HfNbMoS6 (R3)

HfNbMoS6 was modelled from HfNbSnS6 (R3; itself made from SnS2 by substitution) by replacing Sn by Mo.

How was it computed?
Structure relaxed by rVV10 in our DFT code. Also run on that structure: the hybrid HSE06 (VASP) and r2SCAN+SOC (VASP).

Computing times, on virtual CPUs of a shared AMD EPYC server
Method | k-points | One run
rVV10 (our DFT code) | 6×6×6 | 2.1 min on 1 CPU
OFR2 (VASP) | 6×6×6 | not given
r2SCAN+SOC (VASP) | 6×6×6 | not given
r2SCAN+rVV10 (our DFT code) | 6×6×6 | 65 s on 2 CPUs
HSE06 (VASP) | 6×6×6 | not given
One run is the wall time to compute the 9-atom cell from scratch, at fixed geometry with those k-points, plus any analysis of its bands, orbitals and charges, which differs between methods. HSE06 (VASP) takes its exact exchange from every second k-point along each axis.

The formation energy's elemental references include the S8 molecule. HSE06 tends to make a metal's bands too wide and its moments too large, so a GGA is often nearer to measurement. The density of states is a broadened average over interpolated bands, and can be 20% or more from the value at the Fermi level itself. Bulk HfNbMoS6 was computed with parallel spins. At its relaxed geometry under rVV10, the lower of two antiparallel starts ends about 25 meV per magnetic atom lower, so the moment, gap and stability given are not the ground state's. The geometry comes from the rVV10 functional, which tends to make lattice constants too large, by up to about 3%.

Where are the atoms?
The crystal is trigonal (R3). Its primitive cell in POSCAR format:
HfNbMoS6
1.0
2.9948 1.729 5.8666
-2.9948 1.729 5.8666
0 -3.4581 5.8666
S Nb Mo Hf
6 1 1 1
Direct
0.0888 0.4248 0.746
0.5731 0.2519 0.9155
0.746 0.0888 0.4248
0.2519 0.9155 0.5731
0.4248 0.746 0.0888
0.9155 0.5731 0.2519
0.667 0.667 0.667
0.3331 0.3331 0.3331
0.9999 0.9999 0.9999

What is known of its stability?
At 0 K, rVV10 finds it unstable against strain.

What does the calculation predict?
Property | rVV10 | HSE06 | r2SCAN+SOC
Formation energy (eV/atom) | −1.130 | n/a | n/a
Spin moment per atom (μB) | 0.15 | 0.33 | 0.28
Volume per atom (Å³) | 20.25 | n/a | n/a
Density of states at E_F (states/eV per atom) | 0.58 | 0.07 | 0.35

It has no band gap in rVV10, and the states at the Fermi level are mainly Mo d and S p. It has none in HSE06 either.